Relaxed structures: FeAl2

In FeAl2, one Fe atom in 16 was replaced by Mn or Rh. All runs used one cell of 48 atoms, in which the atoms and the lattice relaxed.

FeAl2 (Fddd), relaxed in r2SCAN:
{"group": "Fddd", "origin": 2, "cell": {"a": 4.593, "b": 7.693, "c": 8.516}, "sites": [["Al", "16f", 0.125, 0.299, 0.125], ["Fe", "8b", 0.125, 0.125, 0.625]]}

FeAl2 (Fddd), relaxed in r2SCAN+rVV10:
{"group": "Fddd", "origin": 2, "cell": {"a": 4.586, "b": 7.678, "c": 8.504}, "sites": [["Al", "16f", 0.125, 0.2989, 0.125], ["Fe", "8b", 0.125, 0.125, 0.625]]}

Mn substituting for Fe in FeAl2 (Fddd), 1 in 16, spin-polarized, relaxed in r2SCAN (doubtful):
{"group": "F222", "cell": {"a": 9.325, "b": 15.642, "c": 17.256}, "sites": [["Al", "8f", 0, 0.087, 0], ["Al", "8f", 0, 0.0872, 0.5], ["Al", "8i", 0.25, 0.0865, 0.25], ["Al", "8i", 0.25, 0.0874, 0.75], ["Al", "16k", 0, 0.1632, 0.2506], ["Al", "16k", 0.1246, 0.212, 0.3757], ["Al", "16k", 0.1249, 0.212, 0.8747], ["Al", "16k", 0.1249, 0.0381, 0.8751], ["Al", "16k", 0.1251, 0.038, 0.375], ["Al", "16k", 0.2497, 0.163, 0.9999], ["Fe", "4d", 0.25, 0.25, 0.75], ["Fe", "8e", 0.25, 0, 0.5], ["Fe", "8f", 0, 0.2499, 0], ["Fe", "8g", 0, 0, 0.2501], ["Fe", "16k", 0.1247, 0.1245, 0.1246], ["Fe", "16k", 0.1259, 0.1249, 0.6247], ["Mn", "4c", 0.25, 0.25, 0.25]]}

Mn substituting for Fe in FeAl2 (Fddd), 1 in 16, spin-polarized, relaxed in r2SCAN+rVV10 (doubtful):
{"group": "F222", "cell": {"a": 9.306, "b": 15.602, "c": 17.224}, "sites": [["Al", "8f", 0, 0.0869, 0], ["Al", "8f", 0, 0.0871, 0.5], ["Al", "8i", 0.25, 0.0865, 0.25], ["Al", "8i", 0.25, 0.0874, 0.75], ["Al", "16k", 0, 0.1633, 0.2506], ["Al", "16k", 0.1246, 0.212, 0.3756], ["Al", "16k", 0.1249, 0.212, 0.8747], ["Al", "16k", 0.1249, 0.0381, 0.875], ["Al", "16k", 0.1251, 0.038, 0.375], ["Al", "16k", 0.2497, 0.163, 0.9999], ["Fe", "4d", 0.25, 0.25, 0.75], ["Fe", "8e", 0.25, 0, 0.5], ["Fe", "8f", 0, 0.2499, 0], ["Fe", "8g", 0, 0, 0.2501], ["Fe", "16k", 0.1247, 0.1245, 0.1246], ["Fe", "16k", 0.1259, 0.1249, 0.6247], ["Mn", "4c", 0.25, 0.25, 0.25]]}

Rh substituting for Fe in FeAl2 (Fddd), 1 in 16, spin-polarized, relaxed in r2SCAN (doubtful):
{"group": "F222", "cell": {"a": 9.309, "b": 15.652, "c": 17.279}, "sites": [["Al", "8f", 0, 0.0865, 0], ["Al", "8f", 0, 0.0868, 0.5], ["Al", "8i", 0.25, 0.0847, 0.25], ["Al", "8i", 0.25, 0.0871, 0.75], ["Al", "16k", 0.0012, 0.1621, 0.7499], ["Al", "16k", 0.1241, 0.211, 0.3764], ["Al", "16k", 0.125, 0.0381, 0.3752], ["Al", "16k", 0.125, 0.2119, 0.875], ["Al", "16k", 0.1251, 0.0381, 0.875], ["Al", "16k", 0.2495, 0.1628, 0.9997], ["Fe", "4d", 0.25, 0.25, 0.75], ["Fe", "8e", 0.2494, 0, 0.5], ["Fe", "8f", 0, 0.2497, 0], ["Fe", "8g", 0, 0, 0.25], ["Fe", "16k", 0.1243, 0.1245, 0.1244], ["Fe", "16k", 0.125, 0.1252, 0.625], ["Rh", "4c", 0.25, 0.25, 0.25]]}

Rh substituting for Fe in FeAl2 (Fddd), 1 in 16, spin-polarized, relaxed in PBEsol:
{"group": "F222", "cell": {"a": 9.209, "b": 15.45, "c": 17.071}, "sites": [["Al", "8f", 0, 0.0868, 0], ["Al", "8f", 0, 0.0874, 0.5], ["Al", "8i", 0.25, 0.0833, 0.25], ["Al", "8i", 0.25, 0.0879, 0.75], ["Al", "16k", 0.0019, 0.1614, 0.7495], ["Al", "16k", 0.1234, 0.2114, 0.3778], ["Al", "16k", 0.1248, 0.2121, 0.8745], ["Al", "16k", 0.1249, 0.0378, 0.3754], ["Al", "16k", 0.1251, 0.0376, 0.875], ["Al", "16k", 0.2488, 0.1625, 0.9994], ["Fe", "4d", 0.25, 0.25, 0.75], ["Fe", "8e", 0.2496, 0, 0.5], ["Fe", "8f", 0, 0.2495, 0], ["Fe", "8g", 0, 0, 0.2502], ["Fe", "16k", 0.1243, 0.1252, 0.625], ["Fe", "16k", 0.1244, 0.1252, 0.1253], ["Rh", "4c", 0.25, 0.25, 0.25]]}

Rh substituting for Fe in FeAl2 (Fddd), 1 in 16, spin-polarized, relaxed in r2SCAN+rVV10 (doubtful):
{"group": "F222", "cell": {"a": 9.29, "b": 15.612, "c": 17.247}, "sites": [["Al", "8f", 0, 0.0864, 0], ["Al", "8f", 0, 0.0868, 0.5], ["Al", "8i", 0.25, 0.0846, 0.25], ["Al", "8i", 0.25, 0.0871, 0.75], ["Al", "16k", 0.0012, 0.1621, 0.7499], ["Al", "16k", 0.1241, 0.211, 0.3765], ["Al", "16k", 0.125, 0.0381, 0.3752], ["Al", "16k", 0.125, 0.2119, 0.8749], ["Al", "16k", 0.1251, 0.0381, 0.875], ["Al", "16k", 0.2495, 0.1628, 0.9997], ["Fe", "4d", 0.25, 0.25, 0.75], ["Fe", "8e", 0.2494, 0, 0.5], ["Fe", "8f", 0, 0.2497, 0], ["Fe", "8g", 0, 0, 0.25], ["Fe", "16k", 0.1243, 0.1245, 0.1245], ["Fe", "16k", 0.125, 0.1252, 0.625], ["Rh", "4c", 0.25, 0.25, 0.25]]}
